Relaxed structures: InAlGa2As2Bi2

Shear strain was applied to InAlGa2As2Bi2 between [001] and [010]. The strain is the decrease of the right angle between them, in hundredths of a radian. Indices refer to the conventional cell of the ordered crystal (Pm). Only the atoms relaxed in the strained cells.

InAlGa2As2Bi2 (Pm), +1.2% shear strain between [001] and [010], relaxed in PBEsol (VASP):
8
Lattice="-0.0176 -0.0001 -7.0638 -0.0259 -4.306 0 -7.4596 -0.0447 -0.0012" pbc="T T T"
Ga -1.163 -4.303 -6.938
As -1.204 -0.013 -4.45
Bi -4.993 -2.201 -4.305
Ga -2.317 -2.165 -3.657
Al -6.4 -0.045 -3.423
As -6.412 -4.338 -0.949
Bi -2.381 -2.146 -0.92
In -5.133 -2.191 -0.113

InAlGa2As2Bi2 (Pm), +2.4% shear strain between [001] and [010], relaxed in PBEsol (VASP):
8
Lattice="-0.0176 -0.0002 -7.0638 -0.0517 -4.306 0 -7.4596 -0.0894 -0.0012" pbc="T T T"
Ga -1.189 -4.3 -6.939
As -1.203 -0.026 -4.451
Bi -5.004 -2.251 -4.304
Ga -2.328 -2.178 -3.657
Al -6.4 -0.092 -3.423
As -6.438 -4.369 -0.95
Bi -2.396 -2.139 -0.92
In -5.148 -2.226 -0.112

InAlGa2As2Bi2 (Pm), +3.6% shear strain between [001] and [010], relaxed in PBEsol (VASP):
8
Lattice="-0.0176 -0.0003 -7.0638 -0.0776 -4.306 0 -7.4596 -0.1341 -0.0012" pbc="T T T"
Ga -1.217 -4.292 -6.94
As -1.202 -0.04 -4.452
Bi -5.015 -2.305 -4.304
Ga -2.339 -2.191 -3.656
Al -6.398 -0.143 -3.424
As -6.465 -4.401 -0.95
Bi -2.412 -2.127 -0.919
In -5.163 -2.263 -0.111
